Relaxed structures: HfZrIr6B

Biaxial strain was applied to HfZrIr6B in the (001) plane. Positive strain is tensile. The atoms and the rest of the lattice relaxed, so that the only stress is the imposed one.

HfZrIr6B (F-43m), -1.5% biaxial strain in the (001) plane, relaxed in r2SCAN (VASP):
{"group": "I-4m2", "cell": {"a": 5.619, "c": 8.163}, "sites": [["B", "2a", 0, 0, 0], ["Hf", "2c", 0, 0.5, 0.25], ["Ir", "4e", 0, 0, 0.2569], ["Ir", "8g", 0.2414, 0.2414, 0.5], ["Zr", "2d", 0, 0.5, 0.75]]}

HfZrIr6B (F-43m), -1.5% biaxial strain in the (001) plane, relaxed in PBEsol (GPAW):
{"group": "I-4m2", "cell": {"a": 5.586, "c": 8.116}, "sites": [["B", "2a", 0, 0, 0], ["Hf", "2c", 0, 0.5, 0.25], ["Ir", "4e", 0, 0, 0.2574], ["Ir", "8g", 0.2409, 0.2409, 0.5], ["Zr", "2d", 0, 0.5, 0.75]]}

HfZrIr6B (F-43m), +1.5% biaxial strain in the (001) plane, relaxed in r2SCAN (VASP):
{"group": "I-4m2", "cell": {"a": 5.79, "c": 7.97}, "sites": [["B", "2a", 0, 0, 0], ["Hf", "2c", 0, 0.5, 0.25], ["Ir", "4e", 0, 0, 0.2592], ["Ir", "8g", 0.2428, 0.2428, 0.5], ["Zr", "2d", 0, 0.5, 0.75]]}

HfZrIr6B (F-43m), +1.5% biaxial strain in the (001) plane, relaxed in PBEsol (GPAW):
{"group": "I-4m2", "cell": {"a": 5.756, "c": 7.924}, "sites": [["B", "2a", 0, 0, 0], ["Hf", "2c", 0, 0.5, 0.25], ["Ir", "4e", 0, 0, 0.2597], ["Ir", "8g", 0.2423, 0.2423, 0.5], ["Zr", "2d", 0, 0.5, 0.75]]}

HfZrIr6B (F-43m), +3% biaxial strain in the (001) plane, relaxed in r2SCAN (VASP):
{"group": "I-4m2", "cell": {"a": 5.876, "c": 7.872}, "sites": [["B", "2a", 0, 0, 0], ["Hf", "2c", 0, 0.5, 0.25], ["Ir", "4e", 0, 0, 0.2606], ["Ir", "8g", 0.2437, 0.2437, 0.5], ["Zr", "2d", 0, 0.5, 0.75]]}

HfZrIr6B (F-43m), +3% biaxial strain in the (001) plane, relaxed in PBEsol (GPAW):
{"group": "I-4m2", "cell": {"a": 5.841, "c": 7.826}, "sites": [["B", "2a", 0, 0, 0], ["Hf", "2c", 0, 0.5, 0.25], ["Ir", "4e", 0, 0, 0.2612], ["Ir", "8g", 0.2431, 0.2431, 0.5], ["Zr", "2d", 0, 0.5, 0.75]]}

HfZrIr6B (F-43m), +3% biaxial strain in the (001) plane, other dimensions held, relaxed in r2SCAN (VASP):
{"group": "I-4m2", "cell": {"a": 5.876, "c": 8.067}, "sites": [["B", "2a", 0, 0, 0], ["Hf", "2c", 0, 0.5, 0.25], ["Ir", "4e", 0, 0, 0.2589], ["Ir", "8g", 0.2432, 0.2432, 0.5], ["Zr", "2d", 0, 0.5, 0.75]]}

HfZrIr6B (F-43m), +3% biaxial strain in the (001) plane, other dimensions held, relaxed in PBEsol (GPAW):
{"group": "I-4m2", "cell": {"a": 5.841, "c": 8.02}, "sites": [["B", "2a", 0, 0, 0], ["Hf", "2c", 0, 0.5, 0.25], ["Ir", "4e", 0, 0, 0.2595], ["Ir", "8g", 0.2425, 0.2425, 0.5], ["Zr", "2d", 0, 0.5, 0.75]]}
